Relaxed structures: Sc4Co2NiZn

In Sc4Co2NiZn, every Sc atom was replaced by Mg, Zr or Lu. Each began in the structure of Sc4Co2NiZn, and the atoms and the lattice relaxed within its symmetry.

Sc4Co2NiZn (R-3m), relaxed in HSE03:
{"group": "R-3m", "cell": {"a": 4.486, "c": 22.016}, "sites": [["Co", "6c", 0, 0, 0.2501], ["Ni", "3a", 0, 0, 0], ["Sc", "6c", 0, 0, 0.1218], ["Sc", "6c", 0, 0, 0.3724], ["Zn", "3b", 0, 0, 0.5]]}

Mg4Co2NiZn (R-3m), spin-polarized, relaxed in PBEsol:
{"group": "R-3m", "cell": {"a": 4.307, "c": 21.097}, "sites": [["Co", "6c", 0, 0, 0.2479], ["Mg", "6c", 0, 0, 0.121], ["Mg", "6c", 0, 0, 0.3714], ["Ni", "3a", 0, 0, 0], ["Zn", "3b", 0, 0, 0.5]]}

Mg4Co2NiZn (R-3m), spin-polarized, relaxed in HSE03:
{"group": "R-3m", "cell": {"a": 4.477, "c": 22.035}, "sites": [["Co", "6c", 0, 0, 0.2487], ["Mg", "6c", 0, 0, 0.1204], ["Mg", "6c", 0, 0, 0.371], ["Ni", "3a", 0, 0, 0], ["Zn", "3b", 0, 0, 0.5]]}

Zr4Co2NiZn (R-3m), unstable to distortion according to a learned potential, relaxed in PBEsol:
{"group": "R-3m", "cell": {"a": 4.471, "c": 22.376}, "sites": [["Co", "6c", 0, 0, 0.2411], ["Ni", "3a", 0, 0, 0], ["Zn", "3b", 0, 0, 0.5], ["Zr", "6c", 0, 0, 0.1206], ["Zr", "6c", 0, 0, 0.3722]]}

Zr4Co2NiZn (R-3m), unstable to distortion according to a learned potential, relaxed in HSE03:
{"group": "R-3m", "cell": {"a": 4.518, "c": 22.403}, "sites": [["Co", "6c", 0, 0, 0.2428], ["Ni", "3a", 0, 0, 0], ["Zn", "3b", 0, 0, 0.5], ["Zr", "6c", 0, 0, 0.1207], ["Zr", "6c", 0, 0, 0.3719]]}

Lu4Co2NiZn (R-3m), relaxed in PBEsol:
{"group": "R-3m", "cell": {"a": 4.617, "c": 22.671}, "sites": [["Co", "6c", 0, 0, 0.2497], ["Lu", "6c", 0, 0, 0.1218], ["Lu", "6c", 0, 0, 0.3724], ["Ni", "3a", 0, 0, 0], ["Zn", "3b", 0, 0, 0.5]]}

Lu4Co2NiZn (R-3m), relaxed in HSE06:
{"group": "R-3m", "cell": {"a": 4.7, "c": 22.989}, "sites": [["Co", "6c", 0, 0, 0.2495], ["Lu", "6c", 0, 0, 0.1219], ["Lu", "6c", 0, 0, 0.3723], ["Ni", "3a", 0, 0, 0], ["Zn", "3b", 0, 0, 0.5]]}

Lu4Co2NiZn (R-3m), relaxed in HSE03:
{"group": "R-3m", "cell": {"a": 4.702, "c": 23.007}, "sites": [["Co", "6c", 0, 0, 0.2495], ["Lu", "6c", 0, 0, 0.1218], ["Lu", "6c", 0, 0, 0.3722], ["Ni", "3a", 0, 0, 0], ["Zn", "3b", 0, 0, 0.5]]}

Lu4Co2NiZn (R-3m), held on the lattice of Sc4Co2NiZn, relaxed in r2SCAN:
{"group": "R-3m", "cell": {"a": 4.476, "c": 21.978}, "sites": [["Co", "6c", 0, 0, 0.2495], ["Lu", "6c", 0, 0, 0.1224], ["Lu", "6c", 0, 0, 0.3728], ["Ni", "3a", 0, 0, 0], ["Zn", "3b", 0, 0, 0.5]]}

Lu4Co2NiZn (R-3m), held on the lattice of Sc4Co2NiZn, relaxed in PBEsol:
{"group": "R-3m", "cell": {"a": 4.437, "c": 21.808}, "sites": [["Co", "6c", 0, 0, 0.2493], ["Lu", "6c", 0, 0, 0.1222], ["Lu", "6c", 0, 0, 0.3727], ["Ni", "3a", 0, 0, 0], ["Zn", "3b", 0, 0, 0.5]]}

Lu4Co2NiZn (R-3m), held on the lattice of Sc4Co2NiZn, relaxed in HSE03:
{"group": "R-3m", "cell": {"a": 4.486, "c": 22.017}, "sites": [["Co", "6c", 0, 0, 0.2493], ["Lu", "6c", 0, 0, 0.1222], ["Lu", "6c", 0, 0, 0.3726], ["Ni", "3a", 0, 0, 0], ["Zn", "3b", 0, 0, 0.5]]}
